Trigonal KCuMnCl6 from first principles

KCuMnCl6 was modelled from KLiMnCl6 (P312) by replacing Li by Cu.

Our DFT code relaxed the cell in r2SCAN, with our DFT code's soft PAW datasets, plane waves to 500 eV, Gaussian smearing of 0.02 eV. That geometry also served for PBEsol+SOC (VASP). A copy was also relaxed with PBEsol (our DFT code).

Computing times, on virtual CPUs of a shared AMD EPYC server
Method | k-points | One run
r2SCAN (our DFT code) | 4×4×4 | 96 s on 1 CPU
r2SCAN (GPAW) | 4×4×4 | not given
PBEsol (our DFT code) | 4×4×4 | 59 s on 1 CPU
PBEsol+SOC (VASP) | 4×4×4 | not given
r2SCAN+rVV10 (our DFT code) | 4×4×4 | 45 s on 1 CPU
SCAN+rVV10 (VASP) | 4×4×4 | not given
PBEsol+DMFT (w2dynamics) | 6×6×6 | not given
One run is the wall time to compute the 9-atom cell from scratch, at fixed geometry with those k-points, plus any analysis of its bands, orbitals and charges, which differs between methods. DMFT's k-points and times are for primitive cells, which can have fewer atoms, and one run covers its bands and all the iterations of its loop.

A machine-learned potential finds that this structure, once disturbed, distorts and gains at least 27 meV per atom. Under r2SCAN, the cell relaxed in another spin state than its last run found. The relaxed state has a net moment of 3.0 μB per cell, against 5.2, and lies 0.170 eV per cell lower. The last r2SCAN run on this cell left a force of 0.09 eV/Å, so it isn't at rest in the electronic state that this run found. r2SCAN often misses the gap of magnetic compounds like this one. The formation energy's elemental references include antiferromagnetic fcc Mn. Bulk KCuMnCl6 was computed with parallel spins. At its relaxed geometry under PBEsol, the lower of two antiparallel starts ends within 15 meV per magnetic atom, so the true order is left open. That test may not hold for r2SCAN, which finds much larger moments.

data_KCuMnCl6
_symmetry_space_group_name_H-M 'P312'
_symmetry_Int_Tables_number 149
_cell_length_a 6.296
_cell_length_b 6.296
_cell_length_c 6.885
_cell_angle_alpha 90
_cell_angle_beta 90
_cell_angle_gamma 120
loop_
_atom_site_label
_atom_site_fract_x
_atom_site_fract_y
_atom_site_fract_z
Cu1 0.3333 0.6667 0.5
Cl1 0.6252 0.0005 0.3017
K1 0 0 0
Mn1 0.6667 0.3333 0.5

At 0 K, PBEsol finds it unstable against strain.

Property | Method and value
Formation energy (eV/atom) | r2SCAN gives −1.297
Spin moment per atom (μB) | r2SCAN gives 0.57, PBEsol gives 0.33, PBEsol+SOC gives 0.33
Volume per atom (Å³) | r2SCAN gives 26.26

It has no band gap in r2SCAN. In GPAW, r2SCAN converged to another spin state. The hybrid HISS in our DFT code has no result, as its electronic state failed the program's own checks. The hybrid HSE06 in our DFT code has no result, as its electronic state failed the program's own checks. Dynamical mean-field theory (PBEsol+DMFT in w2dynamics; U = 9.4 eV and J = 0.98 eV on Cu d; U = 6.8 eV and J = 0.76 eV on Mn d; a static U of 4 eV on Cl p) describes the paramagnet at 600 K. Such results depend on U and J, and some true Mott insulators stay metals. The paramagnet is a bad metal, in which d electrons of Mn scatter too strongly to form quasiparticles, so it has no mass enhancement. It has unscreened d moments of up to 4.1 μB.